Relaxed structures: V2MoSi

One point defect at a time was put into V2MoSi: Si vacancy; Si-on-V antisite; Mo vacancy. The perfect cell has 32 atoms. Its lattice was held, and the atoms relaxed.

A neutral Si vacancy in V2MoSi (P42/mmc), 32-atom cell, relaxed in r2SCAN:
{"group": "Immm", "cell": {"a": 9.418, "b": 9.418, "c": 9.68}, "sites": [["Mo", "8m", 0.2467, 0, 0.1231], ["Mo", "8m", 0.2489, 0.5, 0.1258], ["Si", "2b", 0, 0.5, 0.5], ["Si", "2c", 0, 0, 0.5], ["Si", "2d", 0, 0.5, 0], ["Si", "8k", 0.25, 0.25, 0.25], ["V", "8l", 0, 0.1246, 0.2568], ["V", "8l", 0, 0.373, 0.2503], ["V", "8n", 0.1262, 0.2491, 0.5], ["V", "8n", 0.127, 0.2495, 0]]}

A neutral Si vacancy in V2MoSi (P42/mmc), 32-atom cell, relaxed in PBEsol:
{"group": "Immm", "cell": {"a": 9.361, "b": 9.361, "c": 9.642}, "sites": [["Mo", "8m", 0.2463, 0, 0.1231], ["Mo", "8m", 0.2489, 0.5, 0.1258], ["Si", "2b", 0, 0.5, 0.5], ["Si", "2c", 0, 0, 0.5], ["Si", "2d", 0, 0.5, 0], ["Si", "8k", 0.25, 0.25, 0.25], ["V", "8l", 0, 0.1248, 0.2561], ["V", "8l", 0, 0.3732, 0.2505], ["V", "8n", 0.1261, 0.2493, 0], ["V", "8n", 0.1267, 0.2495, 0.5]]}

A neutral Si-on-V antisite in V2MoSi (P42/mmc), 32-atom cell, relaxed in r2SCAN:
{"group": "Imm2", "cell": {"a": 9.418, "b": 9.68, "c": 9.418}, "sites": [["Mo", "8e", 0.248, 0.1251, 0.2499], ["Mo", "8e", 0.2495, 0.1246, 0.7507], ["Si", "2a", 0, 0, 0.1238], ["Si", "4c", 0.243, 0.5, 0.4982], ["Si", "4c", 0.2487, 0.5, 0.0009], ["Si", "4d", 0, 0.2516, 0.7491], ["Si", "4d", 0, 0.2571, 0.2526], ["V", "2a", 0, 0, 0.3805], ["V", "2a", 0, 0, 0.6246], ["V", "2a", 0, 0, 0.8701], ["V", "2b", 0, 0.5, 0.1231], ["V", "2b", 0, 0.5, 0.3755], ["V", "2b", 0, 0.5, 0.6241], ["V", "2b", 0, 0.5, 0.8755], ["V", "8e", 0.1244, 0.2499, 0], ["V", "8e", 0.1245, 0.2503, 0.4996]]}

A neutral Si-on-V antisite in V2MoSi (P42/mmc), 32-atom cell, relaxed in PBEsol:
{"group": "Imm2", "cell": {"a": 9.361, "b": 9.642, "c": 9.361}, "sites": [["Mo", "8e", 0.248, 0.1251, 0.2501], ["Mo", "8e", 0.2496, 0.1247, 0.7506], ["Si", "2a", 0, 0, 0.1241], ["Si", "4c", 0.2433, 0.5, 0.4981], ["Si", "4c", 0.2486, 0.5, 0.0008], ["Si", "4d", 0, 0.2516, 0.7492], ["Si", "4d", 0, 0.2571, 0.2527], ["V", "2a", 0, 0, 0.3813], ["V", "2a", 0, 0, 0.6246], ["V", "2a", 0, 0, 0.8695], ["V", "2b", 0, 0.5, 0.1231], ["V", "2b", 0, 0.5, 0.3754], ["V", "2b", 0, 0.5, 0.6242], ["V", "2b", 0, 0.5, 0.8753], ["V", "8e", 0.1244, 0.2498, 0.9999], ["V", "8e", 0.1245, 0.2505, 0.4996]]}

A neutral Mo vacancy in V2MoSi (P42/mmc), 32-atom cell, relaxed in r2SCAN:
{"group": "I-4m2", "cell": {"a": 9.418, "c": 9.68}, "sites": [["Mo", "2b", 0, 0, 0.5], ["Mo", "2c", 0, 0.5, 0.25], ["Mo", "2d", 0, 0.5, 0.75], ["Mo", "4e", 0, 0, 0.2324], ["Mo", "4f", 0, 0.5, 0.5004], ["Si", "8i", 0, 0.2471, 0.6273], ["Si", "8i", 0, 0.2512, 0.1273], ["V", "16j", 0.1255, 0.2499, 0.3758], ["V", "16j", 0.1264, 0.2509, 0.8738]]}

A neutral Mo vacancy in V2MoSi (P42/mmc), 32-atom cell, relaxed in PBEsol:
{"group": "I-4m2", "cell": {"a": 9.361, "c": 9.642}, "sites": [["Mo", "2b", 0, 0, 0.5], ["Mo", "2c", 0, 0.5, 0.25], ["Mo", "2d", 0, 0.5, 0.75], ["Mo", "4e", 0, 0, 0.233], ["Mo", "4f", 0, 0.5, 0.5003], ["Si", "8i", 0, 0.2471, 0.627], ["Si", "8i", 0, 0.2506, 0.1267], ["V", "16j", 0.1257, 0.25, 0.3756], ["V", "16j", 0.1261, 0.2508, 0.8738]]}
